Relaxed structures: Cr2TiHf2N5

One point defect at a time was put into Cr2TiHf2N5: Ti vacancy; Cr-on-Ti antisite; Hf-on-Ti antisite. The perfect cell has 40 atoms. Its lattice was held, and the atoms relaxed.

Cr2TiHf2N5 (R-3m), spin-polarized, relaxed in r2SCAN:
{"group": "R-3m", "cell": {"a": 3.095, "c": 36.871}, "sites": [["Cr", "6c", 0, 0, 0.1984], ["Hf", "6c", 0, 0, 0.4015], ["N", "3b", 0, 0, 0.5], ["N", "6c", 0, 0, 0.1038], ["N", "6c", 0, 0, 0.3], ["Ti", "3a", 0, 0, 0]]}

Cr2TiHf2N5 (R-3m), spin-polarized, relaxed in PBEsol:
{"group": "R-3m", "cell": {"a": 3.075, "c": 36.162}, "sites": [["Cr", "6c", 0, 0, 0.1985], ["Hf", "6c", 0, 0, 0.4031], ["N", "3b", 0, 0, 0.5], ["N", "6c", 0, 0, 0.1056], ["N", "6c", 0, 0, 0.3], ["Ti", "3a", 0, 0, 0]]}

Cr2TiHf2N5 (R-3m), spin-polarized, relaxed in r2SCAN+rVV10:
{"group": "R-3m", "cell": {"a": 3.088, "c": 36.766}, "sites": [["Cr", "6c", 0, 0, 0.1984], ["Hf", "6c", 0, 0, 0.4016], ["N", "3b", 0, 0, 0.5], ["N", "6c", 0, 0, 0.1039], ["N", "6c", 0, 0, 0.3001], ["Ti", "3a", 0, 0, 0]]}

A neutral Ti vacancy in Cr2TiHf2N5 (R-3m), 40-atom cell, spin-polarized, relaxed in r2SCAN:
{"group": "R-3m", "cell": {"a": 6.191, "c": 36.871}, "sites": [["Cr", "6c", 0, 0, 0.1988], ["Cr", "18h", 0.0016, 0.5008, 0.8016], ["Hf", "6c", 0, 0, 0.4044], ["Hf", "18h", 0.0042, 0.5021, 0.6004], ["N", "3b", 0, 0, 0.5], ["N", "6c", 0, 0, 0.1031], ["N", "6c", 0, 0, 0.3005], ["N", "9d", 0, 0.5, 0.5], ["N", "18h", 0.0045, 0.5022, 0.8964], ["N", "18h", 0.0145, 0.5072, 0.2988], ["Ti", "9e", 0, 0.5, 0]]}

A neutral Ti vacancy in Cr2TiHf2N5 (R-3m), 40-atom cell, spin-polarized, relaxed in PBEsol:
{"group": "R-3m", "cell": {"a": 6.151, "c": 36.162}, "sites": [["Cr", "6c", 0, 0, 0.1987], ["Cr", "18h", 0.0015, 0.5007, 0.8014], ["Hf", "6c", 0, 0, 0.4054], ["Hf", "18h", 0.0039, 0.502, 0.5991], ["N", "3b", 0, 0, 0.5], ["N", "6c", 0, 0, 0.1048], ["N", "6c", 0, 0, 0.3004], ["N", "9d", 0, 0.5, 0.5], ["N", "18h", 0.0048, 0.5024, 0.8948], ["N", "18h", 0.0139, 0.507, 0.299], ["Ti", "9e", 0, 0.5, 0]]}

A neutral Ti vacancy in Cr2TiHf2N5 (R-3m), 40-atom cell, spin-polarized, relaxed in r2SCAN+rVV10:
{"group": "R-3m", "cell": {"a": 6.176, "c": 36.766}, "sites": [["Cr", "6c", 0, 0, 0.1988], ["Cr", "18h", 0.0015, 0.5008, 0.8016], ["Hf", "6c", 0, 0, 0.4044], ["Hf", "18h", 0.0042, 0.5021, 0.6004], ["N", "3b", 0, 0, 0.5], ["N", "6c", 0, 0, 0.1033], ["N", "6c", 0, 0, 0.3005], ["N", "9d", 0, 0.5, 0.5], ["N", "18h", 0.0044, 0.5022, 0.8963], ["N", "18h", 0.0141, 0.507, 0.299], ["Ti", "9e", 0, 0.5, 0]]}

A neutral Cr-on-Ti antisite in Cr2TiHf2N5 (R-3m), 40-atom cell, spin-polarized, relaxed in r2SCAN:
{"group": "R-3m", "cell": {"a": 6.191, "c": 36.871}, "sites": [["Cr", "3a", 0, 0, 0], ["Cr", "6c", 0, 0, 0.1984], ["Cr", "18h", 0.0002, 0.5001, 0.8016], ["Hf", "6c", 0, 0, 0.4022], ["Hf", "18h", 0.0007, 0.5004, 0.4013], ["N", "3b", 0, 0, 0.5], ["N", "6c", 0, 0, 0.1036], ["N", "6c", 0, 0, 0.3], ["N", "9d", 0, 0.5, 0.5], ["N", "18h", 0.0011, 0.5006, 0.1034], ["N", "18h", 0.0025, 0.5013, 0.6996], ["Ti", "9e", 0, 0.5, 0]]}

A neutral Cr-on-Ti antisite in Cr2TiHf2N5 (R-3m), 40-atom cell, spin-polarized, relaxed in PBEsol:
{"group": "R-3m", "cell": {"a": 6.151, "c": 36.162}, "sites": [["Cr", "3a", 0, 0, 0], ["Cr", "6c", 0, 0, 0.1986], ["Cr", "18h", 0.0002, 0.5001, 0.8013], ["Hf", "6c", 0, 0, 0.4037], ["Hf", "18h", 0.0005, 0.5003, 0.5976], ["N", "3b", 0, 0, 0.5], ["N", "6c", 0, 0, 0.1053], ["N", "6c", 0, 0, 0.3001], ["N", "9d", 0, 0.5, 0.5], ["N", "18h", 0, 0.5, 0.6996], ["N", "18h", 0.0001, 0.5, 0.1052], ["Ti", "9e", 0, 0.5, 0]]}

A neutral Cr-on-Ti antisite in Cr2TiHf2N5 (R-3m), 40-atom cell, spin-polarized, relaxed in r2SCAN+rVV10:
{"group": "R-3m", "cell": {"a": 6.176, "c": 36.766}, "sites": [["Cr", "3a", 0, 0, 0], ["Cr", "6c", 0, 0, 0.1985], ["Cr", "18h", 0.0001, 0.5001, 0.8015], ["Hf", "6c", 0, 0, 0.4022], ["Hf", "18h", 0.0007, 0.5003, 0.4013], ["N", "3b", 0, 0, 0.5], ["N", "6c", 0, 0, 0.1037], ["N", "6c", 0, 0, 0.3001], ["N", "9d", 0, 0.5, 0.5], ["N", "18h", 0.001, 0.5005, 0.1036], ["N", "18h", 0.0024, 0.5012, 0.6996], ["Ti", "9e", 0, 0.5, 0]]}

A neutral Hf-on-Ti antisite in Cr2TiHf2N5 (R-3m), 40-atom cell, spin-polarized, relaxed in r2SCAN:
{"group": "R-3m", "cell": {"a": 6.191, "c": 36.871}, "sites": [["Cr", "6c", 0, 0, 0.1982], ["Cr", "18h", 0.0002, 0.5001, 0.1982], ["Hf", "3a", 0, 0, 0], ["Hf", "6c", 0, 0, 0.4017], ["Hf", "18h", 0.0024, 0.5012, 0.4027], ["N", "3b", 0, 0, 0.5], ["N", "6c", 0, 0, 0.1043], ["N", "6c", 0, 0, 0.2996], ["N", "9d", 0, 0.5, 0.5], ["N", "18h", 0.0002, 0.5001, 0.1045], ["N", "18h", 0.0014, 0.5007, 0.2989], ["Ti", "9e", 0, 0.5, 0]]}

A neutral Hf-on-Ti antisite in Cr2TiHf2N5 (R-3m), 40-atom cell, spin-polarized, relaxed in PBEsol:
{"group": "R-3m", "cell": {"a": 6.151, "c": 36.162}, "sites": [["Cr", "6c", 0, 0, 0.1982], ["Cr", "18h", 0.0001, 0.5001, 0.8018], ["Hf", "3a", 0, 0, 0], ["Hf", "6c", 0, 0, 0.4038], ["Hf", "18h", 0.0018, 0.5009, 0.4041], ["N", "3b", 0, 0, 0.5], ["N", "6c", 0, 0, 0.1061], ["N", "6c", 0, 0, 0.2996], ["N", "9d", 0, 0.5, 0.5], ["N", "18h", 0.0001, 0.5001, 0.8937], ["N", "18h", 0.0046, 0.5023, 0.2989], ["Ti", "9e", 0, 0.5, 0]]}

A neutral Hf-on-Ti antisite in Cr2TiHf2N5 (R-3m), 40-atom cell, spin-polarized, relaxed in r2SCAN+rVV10:
{"group": "R-3m", "cell": {"a": 6.176, "c": 36.766}, "sites": [["Cr", "6c", 0, 0, 0.1982], ["Cr", "18h", 0.0002, 0.5001, 0.1982], ["Hf", "3a", 0, 0, 0], ["Hf", "6c", 0, 0, 0.4018], ["Hf", "18h", 0.0023, 0.5012, 0.4027], ["N", "3b", 0, 0, 0.5], ["N", "6c", 0, 0, 0.1045], ["N", "6c", 0, 0, 0.2997], ["N", "9d", 0, 0.5, 0.5], ["N", "18h", 0.0002, 0.5001, 0.1046], ["N", "18h", 0.0018, 0.5009, 0.299], ["Ti", "9e", 0, 0.5, 0]]}
